Relaxed structures: Ni20B6Sn3

In Ni20B6Sn3, one Ni atom in 20 (3-fold site) was replaced by Mn or Fe. All runs used one cell of 29 atoms, in which the atoms and the lattice relaxed.

Mn substituting for Ni (3-fold site) in Ni20B6Sn3 (Fm-3m), 1 in 20, spin-polarized, relaxed in r2SCAN (VASP):
{"group": "R3m", "cell": {"a": 7.525, "c": 18.368}, "sites": [["B", "9b", 0.0199, 0.5099, 0.2404], ["B", "9b", 0.1838, 0.3675, 0.0916], ["Mn", "3a", 0, 0, 0.6171], ["Ni", "3a", 0, 0, 0.3834], ["Ni", "9b", 0.0342, 0.5171, 0.1282], ["Ni", "9b", 0.1023, 0.5511, 0.5522], ["Ni", "9b", 0.1816, 0.3631, 0.2055], ["Ni", "9b", 0.2198, 0.4396, 0.7797], ["Ni", "18c", 0.0093, 0.3344, 0.3332], ["Sn", "3a", 0, 0, 0.2484], ["Sn", "3a", 0, 0, 0.7593], ["Sn", "3a", 0, 0, 0.9989]]}

Mn substituting for Ni (3-fold site) in Ni20B6Sn3 (Fm-3m), 1 in 20, spin-polarized, relaxed in PBEsol (Quantum ESPRESSO) (doubtful):
{"group": "R3m", "cell": {"a": 7.497, "c": 18.262}, "sites": [["B", "9b", 0.0335, 0.5168, 0.2417], ["B", "9b", 0.1792, 0.3585, 0.092], ["Mn", "3a", 0, 0, 0.3828], ["Ni", "3a", 0, 0, 0.6167], ["Ni", "9b", 0.0296, 0.5148, 0.1276], ["Ni", "9b", 0.1069, 0.5535, 0.5532], ["Ni", "9b", 0.1833, 0.3666, 0.2052], ["Ni", "9b", 0.219, 0.4379, 0.7814], ["Ni", "18c", 0.0086, 0.334, 0.3335], ["Sn", "3a", 0, 0, 0.0011], ["Sn", "3a", 0, 0, 0.2433], ["Sn", "3a", 0, 0, 0.7517]]}

Fe substituting for Ni (3-fold site) in Ni20B6Sn3 (Fm-3m), 1 in 20, spin-polarized, relaxed in r2SCAN (VASP):
{"group": "R3m", "cell": {"a": 7.502, "c": 18.345}, "sites": [["B", "9b", 0.0339, 0.5169, 0.2418], ["B", "9b", 0.1828, 0.3657, 0.0924], ["Fe", "3a", 0, 0, 0.3844], ["Ni", "3a", 0, 0, 0.6154], ["Ni", "9b", 0.0251, 0.5126, 0.1287], ["Ni", "9b", 0.106, 0.553, 0.5532], ["Ni", "9b", 0.1826, 0.3653, 0.2048], ["Ni", "9b", 0.2194, 0.4388, 0.7807], ["Ni", "18c", 0.0003, 0.3418, 0.0001], ["Sn", "3a", 0, 0, 0.0005], ["Sn", "3a", 0, 0, 0.2447], ["Sn", "3a", 0, 0, 0.75]]}

Fe substituting for Ni (3-fold site) in Ni20B6Sn3 (Fm-3m), 1 in 20, spin-polarized, relaxed in PBEsol (Quantum ESPRESSO) (doubtful):
{"group": "R3m", "cell": {"a": 7.47, "c": 18.255}, "sites": [["B", "9b", 0.0336, 0.5168, 0.2415], ["B", "9b", 0.1864, 0.3728, 0.0913], ["Fe", "3a", 0, 0, 0.3846], ["Ni", "3a", 0, 0, 0.615], ["Ni", "9b", 0.0256, 0.5128, 0.1286], ["Ni", "9b", 0.1059, 0.553, 0.553], ["Ni", "9b", 0.1815, 0.3629, 0.2049], ["Ni", "9b", 0.22, 0.4399, 0.7809], ["Ni", "18c", 0.0083, 0.335, 0.3333], ["Sn", "3a", 0, 0, 0.0006], ["Sn", "3a", 0, 0, 0.2493], ["Sn", "3a", 0, 0, 0.7501]]}
